Relaxed structures: Ru

In pure Ru, one Ru atom in 36 was replaced by V, Zn or As. All runs used one cell of 36 atoms, in which the atoms and the lattice relaxed.

Ru (P63/mmc), relaxed in HSEsol:
{"group": "P6_3/mmc", "cell": {"a": 2.668, "c": 4.203}, "sites": [["Ru", "2d", "1/3", "2/3", 0.75]]}

V substituting for Ru in Ru (P63/mmc), 1 in 36, relaxed in r2SCAN:
{"group": "P-6m2", "cell": {"a": 8.106, "c": 8.528}, "sites": [["Ru", "1b", 0, 0, 0.5], ["Ru", "1c", "1/3", "2/3", 0], ["Ru", "1d", "1/3", "2/3", 0.5], ["Ru", "1e", "2/3", "1/3", 0], ["Ru", "1f", "2/3", "1/3", 0.5], ["Ru", "6l", 0.3334, 0.0009, 0], ["Ru", "6m", 0.3345, 0.0011, 0.5], ["Ru", "6n", 0.1104, 0.2209, 0.2497], ["Ru", "6n", 0.1114, 0.5557, 0.2497], ["Ru", "6n", 0.4438, 0.2219, 0.2496], ["V", "1a", 0, 0, 0]]}

V substituting for Ru in Ru (P63/mmc), 1 in 36, relaxed in PBEsol:
{"group": "P-6m2", "cell": {"a": 8.068, "c": 8.499}, "sites": [["Ru", "1b", 0, 0, 0.5], ["Ru", "1c", "1/3", "2/3", 0], ["Ru", "1d", "1/3", "2/3", 0.5], ["Ru", "1e", "2/3", "1/3", 0], ["Ru", "1f", "2/3", "1/3", 0.5], ["Ru", "6l", 0.3333, 0.0008, 0], ["Ru", "6m", 0.3343, 0.001, 0.5], ["Ru", "6n", 0.1105, 0.2209, 0.2497], ["Ru", "6n", 0.1113, 0.5557, 0.2498], ["Ru", "6n", 0.4438, 0.2219, 0.2497], ["V", "1a", 0, 0, 0]]}

V substituting for Ru in Ru (P63/mmc), 1 in 36, relaxed in HSE06:
{"group": "P-6m2", "cell": {"a": 8.053, "c": 8.454}, "sites": [["Ru", "1b", 0, 0, 0.5], ["Ru", "1c", "1/3", "2/3", 0], ["Ru", "1d", "1/3", "2/3", 0.5], ["Ru", "1e", "2/3", "1/3", 0], ["Ru", "1f", "2/3", "1/3", 0.5], ["Ru", "6l", 0.3338, 0.001, 0], ["Ru", "6m", 0.3347, 0.0015, 0.5], ["Ru", "6n", 0.1104, 0.2207, 0.2496], ["Ru", "6n", 0.1114, 0.5557, 0.2497], ["Ru", "6n", 0.4435, 0.2218, 0.2495], ["V", "1a", 0, 0, 0]]}

Zn substituting for Ru in Ru (P63/mmc), 1 in 36, relaxed in r2SCAN:
{"group": "P-6m2", "cell": {"a": 8.104, "c": 8.545}, "sites": [["Ru", "1b", 0, 0, 0.5], ["Ru", "1c", "1/3", "2/3", 0], ["Ru", "1d", "1/3", "2/3", 0.5], ["Ru", "1e", "2/3", "1/3", 0], ["Ru", "1f", "2/3", "1/3", 0.5], ["Ru", "6l", 0.3378, 0.0006, 0], ["Ru", "6m", 0.0004, 0.3349, 0.5], ["Ru", "6n", 0.1109, 0.5554, 0.25], ["Ru", "6n", 0.1112, 0.2223, 0.2538], ["Ru", "6n", 0.444, 0.222, 0.2514], ["Zn", "1a", 0, 0, 0]]}

Zn substituting for Ru in Ru (P63/mmc), 1 in 36, relaxed in PBEsol:
{"group": "P-6m2", "cell": {"a": 8.066, "c": 8.515}, "sites": [["Ru", "1b", 0, 0, 0.5], ["Ru", "1c", "1/3", "2/3", 0], ["Ru", "1d", "1/3", "2/3", 0.5], ["Ru", "1e", "2/3", "1/3", 0], ["Ru", "1f", "2/3", "1/3", 0.5], ["Ru", "6l", 0.3376, 0.0005, 0], ["Ru", "6m", 0.0004, 0.3348, 0.5], ["Ru", "6n", 0.1109, 0.5554, 0.25], ["Ru", "6n", 0.1112, 0.2224, 0.2536], ["Ru", "6n", 0.444, 0.222, 0.2513], ["Zn", "1a", 0, 0, 0]]}

Zn substituting for Ru in Ru (P63/mmc), 1 in 36, relaxed in HSE06:
{"group": "P-6m2", "cell": {"a": 8.05, "c": 8.48}, "sites": [["Ru", "1b", 0, 0, 0.5], ["Ru", "1c", "1/3", "2/3", 0], ["Ru", "1d", "1/3", "2/3", 0.5], ["Ru", "1e", "2/3", "1/3", 0], ["Ru", "1f", "2/3", "1/3", 0.5], ["Ru", "6l", 0.3386, 0.0006, 0], ["Ru", "6m", 0.0003, 0.3353, 0.5], ["Ru", "6n", 0.1107, 0.5553, 0.2501], ["Ru", "6n", 0.1113, 0.2226, 0.2547], ["Ru", "6n", 0.4439, 0.2219, 0.2517], ["Zn", "1a", 0, 0, 0]]}

As substituting for Ru in Ru (P63/mmc), 1 in 36, relaxed in r2SCAN:
{"group": "P-6m2", "cell": {"a": 8.116, "c": 8.539}, "sites": [["As", "1a", 0, 0, 0], ["Ru", "1b", 0, 0, 0.5], ["Ru", "1c", "1/3", "2/3", 0], ["Ru", "1d", "1/3", "2/3", 0.5], ["Ru", "1e", "2/3", "1/3", 0], ["Ru", "1f", "2/3", "1/3", 0.5], ["Ru", "6l", 0.3406, 0.0013, 0], ["Ru", "6m", 0.0001, 0.3343, 0.5], ["Ru", "6n", 0.1108, 0.5554, 0.2505], ["Ru", "6n", 0.1115, 0.2229, 0.252], ["Ru", "6n", 0.4445, 0.2223, 0.252]]}

As substituting for Ru in Ru (P63/mmc), 1 in 36, relaxed in PBEsol:
{"group": "P-6m2", "cell": {"a": 8.078, "c": 8.509}, "sites": [["As", "1a", 0, 0, 0], ["Ru", "1b", 0, 0, 0.5], ["Ru", "1c", "1/3", "2/3", 0], ["Ru", "1d", "1/3", "2/3", 0.5], ["Ru", "1e", "2/3", "1/3", 0], ["Ru", "1f", "2/3", "1/3", 0.5], ["Ru", "6l", 0.3402, 0.0012, 0], ["Ru", "6m", 0, 0.3342, 0.5], ["Ru", "6n", 0.1109, 0.5554, 0.2504], ["Ru", "6n", 0.1114, 0.2229, 0.2519], ["Ru", "6n", 0.4444, 0.2222, 0.2518]]}

As substituting for Ru in Ru (P63/mmc), 1 in 36, relaxed in HSE06:
{"group": "P-6m2", "cell": {"a": 8.061, "c": 8.468}, "sites": [["As", "1a", 0, 0, 0], ["Ru", "1b", 0, 0, 0.5], ["Ru", "1c", "1/3", "2/3", 0], ["Ru", "1d", "1/3", "2/3", 0.5], ["Ru", "1e", "2/3", "1/3", 0], ["Ru", "1f", "2/3", "1/3", 0.5], ["Ru", "6l", 0.3409, 0.0013, 0], ["Ru", "6m", 0.3346, 0.0001, 0.5], ["Ru", "6n", 0.1106, 0.5553, 0.2504], ["Ru", "6n", 0.1113, 0.2226, 0.2521], ["Ru", "6n", 0.4447, 0.2223, 0.2522]]}

As substituting for Ru in Ru (P63/mmc), 1 in 36, relaxed in HSEsol:
{"group": "P-6m2", "cell": {"a": 8.01, "c": 8.418}, "sites": [["As", "1a", 0, 0, 0], ["Ru", "1b", 0, 0, 0.5], ["Ru", "1c", "1/3", "2/3", 0], ["Ru", "1d", "1/3", "2/3", 0.5], ["Ru", "1e", "2/3", "1/3", 0], ["Ru", "1f", "2/3", "1/3", 0.5], ["Ru", "6l", 0.3406, 0.0012, 0], ["Ru", "6m", 0.3345, 0.0001, 0.5], ["Ru", "6n", 0.1106, 0.5553, 0.2504], ["Ru", "6n", 0.1113, 0.2226, 0.252], ["Ru", "6n", 0.4446, 0.2223, 0.2521]]}
